Relaxed structures: In3AsSb2

Biaxial strain was applied to In3AsSb2 in the (001) plane. Positive strain is tensile. The atoms and the rest of the lattice relaxed, so that the only stress is the imposed one.

In3AsSb2 (I-4m2), relaxed in PBE (SIESTA):
{"group": "I-4m2", "cell": {"a": 4.615, "c": 19.49}, "sites": [["As", "2c", 0, 0.5, 0.25], ["In", "2a", 0, 0, 0], ["In", "4e", 0, 0, 0.3262], ["Sb", "4f", 0, 0.5, 0.5869]]}

In3AsSb2 (I-4m2), +0.75% biaxial strain in the (001) plane, relaxed in PBEsol (VASP):
{"group": "I-4m2", "cell": {"a": 4.553, "c": 18.9}, "sites": [["As", "2c", 0, 0.5, 0.25], ["In", "2a", 0, 0, 0], ["In", "4e", 0, 0, 0.3259], ["Sb", "4f", 0, 0.5, 0.5871]]}

In3AsSb2 (I-4m2), +1.5% biaxial strain in the (001) plane, relaxed in PBEsol (VASP):
{"group": "I-4m2", "cell": {"a": 4.587, "c": 18.737}, "sites": [["As", "2c", 0, 0.5, 0.25], ["In", "2a", 0, 0, 0], ["In", "4e", 0, 0, 0.3258], ["Sb", "4f", 0, 0.5, 0.5871]]}

In3AsSb2 (I-4m2), +2.25% biaxial strain in the (001) plane, relaxed in PBEsol (VASP):
{"group": "I-4m2", "cell": {"a": 4.621, "c": 18.573}, "sites": [["As", "2c", 0, 0.5, 0.25], ["In", "2a", 0, 0, 0], ["In", "4e", 0, 0, 0.3257], ["Sb", "4f", 0, 0.5, 0.5872]]}

In3AsSb2 (I-4m2), +2.25% biaxial strain in the (001) plane, relaxed in r2SCAN (VASP):
{"group": "I-4m2", "cell": {"a": 4.641, "c": 18.704}, "sites": [["As", "2c", 0, 0.5, 0.25], ["In", "2a", 0, 0, 0], ["In", "4e", 0, 0, 0.3257], ["Sb", "4f", 0, 0.5, 0.5872]]}

In3AsSb2 (I-4m2), +2.25% biaxial strain in the (001) plane, relaxed in PBE (SIESTA):
{"group": "I-4m2", "cell": {"a": 4.719, "c": 19.028}, "sites": [["As", "2c", 0, 0.5, 0.25], ["In", "2a", 0, 0, 0], ["In", "4e", 0, 0, 0.3261], ["Sb", "4f", 0, 0.5, 0.587]]}

In3AsSb2 (I-4m2), +2.25% biaxial strain in the (001) plane, other dimensions held, relaxed in PBEsol (VASP):
{"group": "I-4m2", "cell": {"a": 4.621, "c": 19.069}, "sites": [["As", "2c", 0, 0.5, 0.25], ["In", "2a", 0, 0, 0], ["In", "4e", 0, 0, 0.326], ["Sb", "4f", 0, 0.5, 0.587]]}
